Relaxed structures: WGe2SiO8

One point defect at a time was put into WGe2SiO8: O vacancy (next to 2 Ge and 1 W); Si-on-Ge antisite; W-on-Ge antisite. The perfect cell has 24 atoms. Its lattice was held, and the atoms relaxed.

A neutral O vacancy (next to 2 Ge and 1 W) in WGe2SiO8 (Immm), 24-atom cell, relaxed in PBE (VASP):
23
Lattice="5.967 0 0 0 0 -6.2778 0 6.3666 0" pbc="T T T"
O 1.439 3.06 -5.907
O 4.64 3.133 -5.913
Ge 4.101 0.583 -4.711
O 5.921 1.272 -4.711
Si 0.072 3.207 -4.711
W 3.039 3.302 -4.711
O 0.092 4.952 -4.711
O 3.065 5.09 -4.711
Ge 1.305 6.306 -4.711
O 1.439 3.06 -3.515
O 4.64 3.133 -3.51
O 4.305 0.004 -2.762
O 1.617 6.35 -2.736
O 0.011 1.9 -1.572
O 3.002 1.908 -1.572
Ge 1.536 3.136 -1.572
Ge 4.481 3.164 -1.572
O 0.024 4.4 -1.572
O 2.995 4.412 -1.572
W 5.945 6.342 -1.572
Si 2.983 6.353 -1.572
O 4.305 0.004 -0.382
O 1.617 6.35 -0.408

A neutral Si-on-Ge antisite in WGe2SiO8 (Immm), 24-atom cell, relaxed in PBE (VASP):
24
Lattice="5.967 0 0 0 0 -6.2778 0 6.3666 0" pbc="T T T"
O 1.347 3.183 -5.914
O 4.622 3.183 -5.883
Si 1.501 0 -4.708
Ge 4.528 0 -4.708
O 0.121 1.213 -4.708
O 2.835 1.242 -4.708
Si 0.041 3.183 -4.708
W 2.977 3.183 -4.708
O 2.835 5.125 -4.708
O 0.121 5.154 -4.708
O 1.347 3.183 -3.503
O 4.622 3.183 -3.534
O 1.628 0 -2.801
O 4.336 0 -2.752
Si 2.959 0 -1.569
W 5.964 0 -1.569
O 2.982 1.926 -1.569
O 5.963 1.927 -1.569
Ge 1.502 3.183 -1.569
Ge 4.463 3.183 -1.569
O 2.982 4.441 -1.569
O 5.963 4.44 -1.569
O 4.336 0 -0.387
O 1.628 0 -0.338

A neutral W-on-Ge antisite in WGe2SiO8 (Immm), 24-atom cell, relaxed in PBE (VASP):
24
Lattice="5.967 0 0 0 0 -6.2778 0 6.3666 0" pbc="T T T"
O 1.307 3.183 -5.902
O 4.568 3.183 -5.911
W 1.438 0 -4.708
Ge 4.475 0 -4.708
O 3.044 1.248 -4.708
O 5.892 1.312 -4.708
W 2.915 3.183 -4.708
Si 5.886 3.183 -4.708
O 3.044 5.118 -4.708
O 5.892 5.055 -4.708
O 1.307 3.183 -3.515
O 4.568 3.183 -3.506
O 1.734 0 -2.744
O 4.364 0 -2.745
W 0.039 0 -1.569
Si 3.059 0 -1.569
O 0.021 1.926 -1.569
O 2.987 1.934 -1.569
Ge 1.503 3.183 -1.569
Ge 4.458 3.183 -1.569
O 0.021 4.441 -1.569
O 2.987 4.433 -1.569
O 1.734 0 -0.395
O 4.364 0 -0.394
